Relaxed structures: WMo2

The amount of Nb in strained WMo2 was varied, by putting it in place of one W atom in cells of 27, 18 and 12 atoms. In each cell the atoms and the lattice normal to the strained plane relaxed.

WMo2 (P-3m1), under +1.2% of biaxial strain in the (0001) plane ({111} on the underlying cubic axes), relaxed in PBEsol (VASP):
{"group": "P-3m1", "cell": {"a": 4.493, "c": 2.693}, "sites": [["Mo", "2d", "1/3", "2/3", 0.3359], ["W", "1a", 0, 0, 0]]}

WMo2 (P-3m1), under +1.2% of biaxial strain in the (0001) plane ({111} on the underlying cubic axes), relaxed in rSCAN (VASP):
{"group": "P-3m1", "cell": {"a": 4.493, "c": 2.711}, "sites": [["Mo", "2d", "1/3", "2/3", 0.3354], ["W", "1a", 0, 0, 0]]}

Nb substituting for W in WMo2 (P-3m1), under +1.2% of biaxial strain in the (0001) plane ({111} on the underlying cubic axes), 11.1% Nb, relaxed in PBEsol (VASP):
{"group": "R-3m", "cell": {"a": 13.48, "c": 8.095}, "sites": [["Mo", "18h", 0.1098, 0.5549, 0.5543], ["Mo", "18h", 0.1106, 0.5553, 0.8887], ["Mo", "18h", 0.1111, 0.5555, 0.2213], ["Nb", "3a", 0, 0, 0], ["W", "6c", 0, 0, 0.3353], ["W", "18f", 0, 0.3335, 0]]}

Nb substituting for W in WMo2 (P-3m1), under +1.2% of biaxial strain in the (0001) plane ({111} on the underlying cubic axes), 11.1% Nb, relaxed in rSCAN (VASP):
{"group": "R-3m", "cell": {"a": 13.48, "c": 8.158}, "sites": [["Mo", "18h", 0.1093, 0.5547, 0.5542], ["Mo", "18h", 0.1105, 0.5552, 0.8891], ["Mo", "18h", 0.111, 0.5555, 0.2214], ["Nb", "3a", 0, 0, 0], ["W", "6c", 0, 0, 0.3365], ["W", "18f", 0, 0.3335, 0]]}

Nb substituting for W in WMo2 (P-3m1), under +1.2% of biaxial strain in the (0001) plane ({111} on the underlying cubic axes), 16.7% Nb, relaxed in PBEsol (VASP):
{"group": "R-3", "cell": {"a": 7.783, "c": 16.202}, "sites": [["Mo", "18f", 0.0003, 0.6652, 0.8892], ["Mo", "18f", 0.0006, 0.6657, 0.0561], ["Nb", "3a", 0, 0, 0], ["W", "3b", 0, 0, 0.5], ["W", "6c", 0, 0, 0.1674], ["W", "6c", 0, 0, 0.3332]]}

Nb substituting for W in WMo2 (P-3m1), under +1.2% of biaxial strain in the (0001) plane ({111} on the underlying cubic axes), 16.7% Nb, relaxed in rSCAN (VASP):
{"group": "R-3", "cell": {"a": 7.783, "c": 16.343}, "sites": [["Mo", "18f", 0.0002, 0.6652, 0.8891], ["Mo", "18f", 0.0007, 0.6651, 0.0562], ["Nb", "3a", 0, 0, 0], ["W", "3b", 0, 0, 0.5], ["W", "6c", 0, 0, 0.1679], ["W", "6c", 0, 0, 0.3332]]}

Nb substituting for W in WMo2 (P-3m1), under +1.2% of biaxial strain in the (0001) plane ({111} on the underlying cubic axes), 25% Nb, relaxed in PBEsol (VASP):
{"group": "C2/m", "cell": {"a": 5.413, "b": 8.987, "c": 8.239, "beta": 109.16}, "sites": [["Mo", "4i", 0.0015, 0.5, 0.6655], ["Mo", "4i", 0.0022, 0, 0.6645], ["Mo", "8j", 0.2487, 0.2492, 0.8318], ["Nb", "2a", 0, 0, 0], ["W", "2b", 0, 0.5, 0], ["W", "4f", 0.25, 0.25, 0.5]]}

Nb substituting for W in WMo2 (P-3m1), under +1.2% of biaxial strain in the (0001) plane ({111} on the underlying cubic axes), 25% Nb, relaxed in rSCAN (VASP):
{"group": "C2/m", "cell": {"a": 5.467, "b": 8.987, "c": 8.249, "beta": 109.35}, "sites": [["Mo", "4i", 0.1621, 0.5, 0.6636], ["Mo", "4i", 0.1641, 0, 0.6653], ["Mo", "8j", 0.0827, 0.2514, 0.8312], ["Nb", "2a", 0, 0, 0], ["W", "2b", 0, 0.5, 0], ["W", "4f", 0.25, 0.25, 0.5]]}
